Computed properties of Pb3MgSe4 (P4/mmm)

Pb3MgSe4 was built from Pb3SnSe4 (P4/mmm) by replacing Sn by Mg.

How was it computed?
We optimised the atoms and lattice with plane-wave r2SCAN in our DFT code, keeping the symmetry. For comparison we relaxed it with the hybrid HSE06 (our DFT code) and PBEsol (our DFT code).

Computing times, on virtual CPUs of a shared AMD EPYC server
Method | k-points | One run
r2SCAN (our DFT code) | 9×9×3 | 47 s on 1 CPU
PBEsol (our DFT code) | 9×9×3 | 35 s on 1 CPU
MS-B86bl (VASP) | 9×9×3 | not given
r2SCAN+SOC (our DFT code) | 9×9×3 | 57 s on 2 CPUs
HISS (our DFT code) | 9×9×3 | 44 s on 8 CPUs
HSE06 (our DFT code) | 9×9×3 | 44 s on 8 CPUs
One run is the wall time to compute the 8-atom cell from scratch, at fixed geometry with those k-points, plus any analysis of its bands, orbitals and charges, which differs between methods.

A machine-learned potential finds that this structure, once disturbed, distorts and gains at least 8 meV per atom. Spin-orbit coupling is left out of the properties listed below, though the crystal holds Pb.

Where are the atoms?
The crystal is tetragonal (P4/mmm). Its primitive cell in extended XYZ format, in Å:
8
Lattice="4.2926 0 0 0 4.2926 0 0 0 12.0069" pbc="T T T"
Se 2.146 2.146 0
Se 2.146 2.146 6.003
Se 0 0 3.266
Se 0 0 8.74
Mg 0 0 6.003
Pb 0 0 0
Pb 2.146 2.146 3.105
Pb 2.146 2.146 8.902

What does the calculation predict?
Band gap (eV): r2SCAN gives 0.59, HSE06 gives 0.70, PBEsol gives 0.13
Formation energy (eV/atom): r2SCAN gives −0.814, HSE06 gives −0.745, PBEsol gives −0.666
Volume per atom (Å³): r2SCAN gives 27.66, HSE06 gives 27.57, PBEsol gives 26.77
Bulk modulus (GPa): PBEsol gives 54
Harmonic-mean electron mass (m_e): r2SCAN gives 0.157, HSE06 gives 0.149

In r2SCAN the gap is direct; the valence edge is mainly Se p and Pb s; the conduction edge is mainly Pb p. The tight-binding model GFN1-xTB disagrees on the bulk modulus, giving 82 GPa.

What is known of its stability?
At 0 K, r2SCAN finds it unstable, with imaginary vibration at the zone centre (down to 97i cm⁻¹).